Relaxed structures: MnFe2Si

In MnFe2Si, one Mn atom in 8 was replaced by Cr or Co. All runs used one cell of 32 atoms, in which the atoms and the lattice relaxed.

Cr substituting for Mn in MnFe2Si (Fm-3m), 1 in 8, spin-polarized, relaxed in PBEsol:
{"group": "Fm-3m", "cell": {"a": 11.041}, "sites": [["Cr", "4a", 0, 0, 0], ["Fe", "32f", 0.124, 0.124, 0.124], ["Fe", "32f", 0.1255, 0.1255, 0.3745], ["Mn", "4b", 0, 0, 0.5], ["Mn", "24d", 0, 0.25, 0.25], ["Si", "8c", 0.25, 0.25, 0.25], ["Si", "24e", 0, 0, 0.2515]]}

Co substituting for Mn in MnFe2Si (Fm-3m), 1 in 8, spin-polarized, relaxed in PBEsol:
{"group": "Fm-3m", "cell": {"a": 11.025}, "sites": [["Co", "4a", 0, 0, 0], ["Fe", "32f", 0.1244, 0.1244, 0.3756], ["Fe", "32f", 0.1253, 0.1253, 0.1253], ["Mn", "4b", 0, 0, 0.5], ["Mn", "24d", 0, 0.25, 0.25], ["Si", "8c", 0.25, 0.25, 0.25], ["Si", "24e", 0, 0, 0.249]]}
